Crystal record: MnSnAs2O8 (C2/m)

The starting structure is that of CrVO4 (Cmcm), with Cr replaced by equal parts of Mn and Sn and V replaced by As in one ordered arrangement.

Method
The geometry is from PBE (VASP, 520 eV cutoff) under symmetry constraints. Single-point runs followed with r2SCAN (VASP). Values from the machine-learned potential PET-OMat-S follow a separate relaxation.

Computing times, on virtual CPUs of a shared server
Method | k-points | One run
PBE (VASP) | 7×7×5 | 2.9 min on 8 CPUs
r2SCAN (VASP) | 7×7×5 | 13 min on 8 CPUs
PET-OMat-S | n/a | under 1 s on 1 CPU
One run is the wall time to compute the 12-atom cell from scratch, at fixed geometry with those k-points, plus any analysis of its bands, orbitals and charges, which differs between methods.

The formation energy's elemental references include antiferromagnetic fcc Mn. The spins were started parallel, and another order may lie lower.

Structure
data_MnSnAs2O8
_symmetry_space_group_name_H-M 'C2/m'
_symmetry_Int_Tables_number 12
_cell_length_a 8.383
_cell_length_b 5.617
_cell_length_c 6.925
_cell_angle_alpha 90
_cell_angle_beta 92.42
_cell_angle_gamma 90
loop_
_atom_site_label
_atom_site_fract_x
_atom_site_fract_y
_atom_site_fract_z
O1 0.4703 0.2521 0.2687
O2 0.2427 0 0.4717
O3 0.2366 0 0.0529
Mn1 0 0 0
As1 0.3456 0 0.2619
Sn1 0 0 0.5

Mn has 6 O at 2.00 to 2.35 Å; Sn has 6 O at 2.05 to 2.13 Å; As has 4 O at 1.68 to 1.76 Å.

Properties
Band gap (eV): PBE gives 0.00, r2SCAN gives 0.46
Formation energy (eV/atom): PBE gives −1.342
Spin moment per atom (μB): PBE gives 0.42, r2SCAN gives 0.42
Volume per atom (Å³): PBE gives 13.57, PET-OMat-S gives 13.57
Bulk modulus (GPa): PET-OMat-S gives 68

It has no band gap in PBE.

Stability
At 0 K, PET-OMat-S finds no imaginary vibration in a supercell of 48 atoms.